La3LuO4Bi4S8 (I4mm)

La3LuO4Bi4S8 was derived from CeOBiS2 (P4/nmm) by replacing Ce by Lu, then replacing 75% of the Lu by La in an ordered pattern.

How was it computed?
r2SCAN+D3(BJ): meta-GGA DFT (VASP), gave the structure
HSE06+D3(BJ): hybrid DFT (VASP), at the r2SCAN+D3(BJ) geometry

Computing times, on virtual CPUs of a shared Intel Xeon server
Method | k-points | One run
r2SCAN+D3(BJ) (VASP) | 4×4×4 | 4.5 min on 12 CPUs
mBEEF (VASP) | 4×4×4 | 11 min on 4 CPUs
HSE06+D3(BJ) (VASP) | 2×2×2 | 6.2 min on 16 CPUs
One run is the wall time to compute the 20-atom cell from scratch, at fixed geometry with those k-points, plus any analysis of its bands, orbitals and charges, which differs between methods.

Spin-orbit coupling is left out of the properties listed below, though the crystal holds Bi. The formation energy's elemental references include the S8 molecule.

What does the calculation predict?
Property | Method and value
Band gap (eV) | r2SCAN+D3(BJ) gives 0.98, HSE06+D3(BJ) gives 1.30
Formation energy (eV/atom) | r2SCAN+D3(BJ) gives −2.005
Volume per atom (Å³) | r2SCAN+D3(BJ) gives 22.23
Harmonic-mean electron mass (m_e) | r2SCAN+D3(BJ) gives 0.226

In r2SCAN+D3(BJ) the gap is direct in this ordered cell; the valence edge is mainly S p and Bi s; the conduction edge is mainly Bi p.

What is known of its stability?
At 0 K, the machine-learned potential SevenNet-0+D3(BJ) finds a vibration that is very soft or unstable. Its r2SCAN+D3(BJ) energy of mixing from LuOBiS2 and LaOBiS2 in the P4/nmm structure is +5 meV/atom.

Where are the atoms?
The crystal is tetragonal, I4mm (No. 107), with a = 5.641 Å, c = 27.944 Å. Its sites are O 8c (0.245, 0.245, 0.2486); S 4b (0, 1/2, 0.4457), 2a (0, 0, 0.5539), 2a (0, 0, 0.0519), 4b (0, 1/2, 0.1555), 2a (0, 0, 0.3458), 2a (0, 0, 0.8446); La 4b (0, 1/2, 0.2942), 2a (0, 0, 0.7034); Lu 2a (0, 0, 0.2125); Bi 4b (0, 1/2, 0.0666), 2a (0, 0, 0.4351), 2a (0, 0, 0.9344).